Relaxed structures: Sr2FeMoO6

Films of Sr2FeMoO6 with (100) faces were cut to different thicknesses. Each has the bulk's composition, and bare surfaces. The in-plane lattice was held at the bulk's, and all atoms relaxed.

The (100) surface of Sr2FeMoO6 (I4/m), 5.5 Å film, spin-polarized, relaxed in r2SCAN:
20
Lattice="7.9327 0 0 0 5.558 0 0 0 18.1815" pbc="T T F"
O 0 1.734 6.51
O 3.966 4.5 6.97
Sr 2.044 0.237 7.432
Sr 5.889 0.237 7.432
O 0 4.616 7.926
Mo 0 2.751 7.968
Fe 3.966 3.115 8.139
O 1.881 2.823 8.195
O 6.052 2.823 8.195
O 3.966 1.206 8.746
O 0 1.573 9.436
Fe 0 5.222 10.043
O 2.086 5.514 9.986
O 5.847 5.514 9.986
Mo 3.966 0.028 10.213
O 3.966 3.721 10.255
Sr 1.922 2.542 10.749
Sr 6.01 2.542 10.749
O 0 3.837 11.211
O 3.966 1.045 11.671

The (100) surface of Sr2FeMoO6 (I4/m), 5.5 Å film, spin-polarized, relaxed in PBEsol:
20
Lattice="7.9147 0 0 0 5.5204 0 0 0 18.1815" pbc="T T F"
O 0 1.713 6.53
O 3.957 4.462 6.996
Sr 2.039 0.251 7.46
Sr 5.876 0.251 7.46
O 0 4.611 7.937
Mo 0 2.741 7.984
O 1.891 2.814 8.215
O 6.023 2.814 8.215
Fe 3.957 3.111 8.174
O 3.957 1.208 8.735
O 0 1.552 9.447
Fe 0 5.17 10.008
O 2.066 5.466 9.967
O 5.849 5.466 9.967
Mo 3.957 0.019 10.198
O 3.957 3.669 10.244
Sr 1.918 2.509 10.722
Sr 5.996 2.509 10.722
O 0 3.819 11.185
O 3.957 1.047 11.651

The (100) surface of Sr2FeMoO6 (I4/m), 8.3 Å film, spin-polarized, relaxed in r2SCAN (doubtful):
30
Lattice="7.9327 0 0 0 5.558 0 0 0 20.9435" pbc="T T F"
O 0 1.423 6.473
O 3.966 4.393 6.622
Sr 2.094 0.017 7.511
Sr 5.839 0.017 7.511
Mo 0 2.617 7.787
O 1.923 2.694 7.784
O 6.01 2.694 7.784
Fe 3.966 2.974 7.759
O 0 4.469 8.029
O 3.966 1.147 8.856
O 0 1.764 9.4
O 3.966 3.965 9.372
Fe 0 0 10.472
O 1.947 0 10.472
Mo 3.966 0 10.472
O 5.986 0 10.472
Sr 2.087 2.779 10.472
Sr 5.846 2.779 10.472
O 0 3.794 11.543
O 3.966 1.593 11.572
O 3.966 4.411 12.088
O 0 1.089 12.915
Fe 3.966 2.584 13.184
Mo 0 2.941 13.156
O 1.923 2.864 13.159
O 6.01 2.864 13.159
Sr 2.094 5.541 13.433
Sr 5.839 5.541 13.433
O 3.966 1.165 14.321
O 0 4.135 14.47

The (100) surface of Sr2FeMoO6 (I4/m), 8.3 Å film, spin-polarized, relaxed in PBEsol:
30
Lattice="7.9147 0 0 0 5.5204 0 0 0 20.9435" pbc="T T F"
O 0 1.32 6.613
O 3.957 4.366 6.661
Sr 2.078 5.5 7.583
Sr 5.837 5.5 7.583
O 1.902 2.722 7.808
O 6.013 2.722 7.808
Fe 3.957 2.933 7.763
Mo 0 2.582 7.888
O 0 4.442 8.341
O 3.957 1.154 8.853
O 3.957 3.945 9.385
O 0 1.713 9.482
Fe 0 0 10.472
O 1.979 0 10.472
Mo 3.957 0 10.472
O 5.936 0 10.472
Sr 2.1 2.76 10.472
Sr 5.815 2.76 10.472
O 0 3.807 11.462
O 3.957 1.575 11.558
O 3.957 4.366 12.091
O 0 1.079 12.602
O 1.902 2.798 13.136
O 6.013 2.798 13.136
Mo 0 2.939 13.055
Fe 3.957 2.588 13.181
Sr 2.078 0.021 13.36
Sr 5.837 0.021 13.36
O 3.957 1.155 14.282
O 0 4.2 14.33

The (100) surface of Sr2FeMoO6 (I4/m), 11.0 Å film, spin-polarized, relaxed in r2SCAN (doubtful):
40
Lattice="7.9327 0 0 0 5.558 0 0 0 23.7054" pbc="T T F"
O 0 1.361 6.351
O 3.966 4.259 6.634
O 0 4.339 7.467
Sr 2.095 5.484 7.456
Sr 5.838 5.484 7.456
Mo 0 2.531 7.658
O 1.907 2.592 7.835
O 6.026 2.592 7.835
Fe 3.966 2.866 7.793
O 3.966 1.042 8.772
O 0 1.69 9.332
O 3.966 3.842 9.406
O 1.956 5.473 10.338
O 5.977 5.473 10.338
Mo 3.966 5.501 10.38
Sr 1.991 2.733 10.507
Sr 5.941 2.733 10.507
Fe 0 0.055 10.629
O 3.966 1.53 11.583
O 0 3.943 11.672
O 3.966 4.394 12.033
O 0 1.249 12.122
Fe 3.966 2.724 13.076
Sr 1.975 0.046 13.198
Sr 5.958 0.046 13.198
Mo 0 2.836 13.325
O 2.01 2.864 13.367
O 5.922 2.864 13.367
O 0 4.495 14.299
O 3.966 1.089 14.373
O 0 1.737 14.933
O 2.059 0.187 15.871
O 5.873 0.187 15.871
Fe 0 5.471 15.913
Mo 3.966 0.248 16.048
Sr 1.871 2.853 16.249
Sr 6.061 2.853 16.249
O 3.966 3.998 16.238
O 0 4.078 17.071
O 3.966 1.418 17.355

The (100) surface of Sr2FeMoO6 (I4/m), 11.0 Å film, spin-polarized, relaxed in PBEsol:
40
Lattice="7.9147 0 0 0 5.5204 0 0 0 23.7054" pbc="T T F"
O 0 1.344 6.375
O 3.957 4.233 6.707
O 0 4.314 7.329
Sr 2.078 5.448 7.51
Sr 5.836 5.448 7.51
Mo 0 2.533 7.664
Fe 3.957 2.839 7.834
O 1.896 2.606 7.922
O 6.019 2.606 7.922
O 3.957 1.037 8.798
O 0 1.66 9.353
O 3.957 3.816 9.466
O 1.977 5.446 10.358
O 5.937 5.446 10.358
Mo 3.957 5.465 10.404
Sr 1.973 2.701 10.508
Sr 5.942 2.701 10.508
Fe 0 0.054 10.631
O 3.957 1.51 11.58
O 0 3.905 11.649
O 0 1.25 12.126
O 3.957 4.376 12.057
Fe 3.957 2.706 13.075
Sr 1.985 0.059 13.198
Sr 5.93 0.059 13.198
Mo 0 2.816 13.301
O 1.98 2.835 13.347
O 5.935 2.835 13.347
O 0 4.465 14.24
O 3.957 1.1 14.353
O 0 1.723 14.908
O 2.061 0.154 15.784
O 5.853 0.154 15.784
Fe 0 5.441 15.871
Mo 3.957 0.227 16.042
Sr 1.879 2.832 16.195
Sr 6.036 2.832 16.195
O 3.957 3.966 16.377
O 0 4.047 16.998
O 3.957 1.416 17.33
